Monoclinic Mn2Ti4O9F2 from first principles

The starting structure is that of Pb2Ti4O9F2 (C2/m), with Pb replaced by Mn.

VASP relaxed the atoms and the lattice in PBE+U, with PBE PAW potentials (O, F, Ti_pv, Mn_pv), a 520 eV cutoff, Gaussian smearing of 0.05 eV, U = 3.9 eV on Mn d and 6×6×6 k-points along the computed cell's own vectors. r2SCAN was run once at that geometry, with no U, from the same starting spins. The spins are collinear and spin–orbit coupling is left out, so no moment has an orbital part. An atom's moment is the part within a sphere round it, so the atoms' moments needn't add up to the cell's. In a test, such moments on V to Ni lay typically 0.2 to 0.4 μB from measured ordered moments. In a test, a search of spin orders like the one below ended with antiparallel spins for three in four known antiferromagnets, and with parallel ones for seven in eight ferromagnets.

Computing times, on virtual CPUs of a shared Intel Xeon server
Method | k-points | Work | Runs | Total CPU time
PBE+U (VASP) | 6×6×6 | 1 cell of 17 atoms, relaxed | 5 | 4.7 h
r2SCAN (VASP) | 6×6×6 | 1 cell of 17 atoms, fixed geometry | 1 | 2.3 h
A total includes any relaxation, mostly from another method's geometry, and further runs for band edges, spin states, other properties or references, whose cells and meshes can differ.

The atoms moved far, or the cell changed much in shape, as it relaxed. So its bonds may not be those of the starting structure. The PBE+U formation energy is against the pure elements, each relaxed by the same method but with no U on Mn. It includes the fitted corrections of Wang et al. (2021) that the Materials Project uses: −0.687 eV for each O, −0.462 eV for each F and −1.668 eV for each Mn. In a test on known compounds, such values lay typically 0.05 eV per atom from measured enthalpies, and over 0.18 in one case of ten. It doesn't show whether the crystal is stable against other compounds.

Property | Method and value
Net spin moment of the 17-atom cell | PBE+U gives 0.00 μB, r2SCAN gives 0.00 μB
Formation energy | PBE+U gives −3.181 eV/atom
Volume | PBE+U gives 12.48 Å³ per atom

In PBE+U the state given has antiparallel spins that cancel, and a gap at the computed k-points. Its spins started with sizes of 5 μB on Mn. The crystal was first relaxed from a start with parallel spins, and one other pattern of signs was then tried at that geometry. That lay 1 meV per atom of Mn below the first state, so it was relaxed in its turn and is the one given. The first had parallel spins, with a net moment of 10.00 μB for this cell. So small a difference leaves the true order open. The relaxation kept the symmetry of the atoms and their starting spins. Any distortions of under 0.02 Å were then averaged out.

The crystal is monoclinic (C2/m). Its 17-atom cell in JSON:
{"lattice_angstrom": [[0.0, -3.6436, 0.0], [-7.7363, 1.8218, -0.3181], [-0.6142, 1.8218, -7.5491]], "species": ["O", "O", "O", "O", "O", "O", "O", "O", "O", "F", "F", "Ti", "Ti", "Ti", "Ti", "Mn", "Mn"], "fractional": [[0.2029, 0.1706, 0.2352], [0.7971, 0.8294, 0.7648], [0.8536, 0.3079, 0.3994], [0.1464, 0.6921, 0.6006], [0.5, 0.0, 0.0], [0.4496, 0.5662, 0.333], [0.5504, 0.4338, 0.667], [0.6395, 0.9098, 0.3692], [0.3605, 0.0902, 0.6308], [0.6889, 0.3613, 0.0164], [0.3111, 0.6387, 0.9836], [0.6542, 0.103, 0.2053], [0.3458, 0.897, 0.7947], [0.6141, 0.7078, 0.5205], [0.3859, 0.2922, 0.4795], [0.1274, 0.4443, 0.8105], [0.8726, 0.5557, 0.1895]]}

Spin moments in μB, in the same order of atoms:
PBE+U: 0.00 0.00 −0.01 0.01 0.00 −0.01 0.01 0.00 0.00 −0.01 0.01 0.00 0.00 −0.02 0.02 4.64 −4.64
r2SCAN: 0.00 0.00 −0.02 0.02 0.00 −0.03 0.03 0.00 0.00 −0.01 0.01 0.00 0.00 −0.03 0.03 4.57 −4.57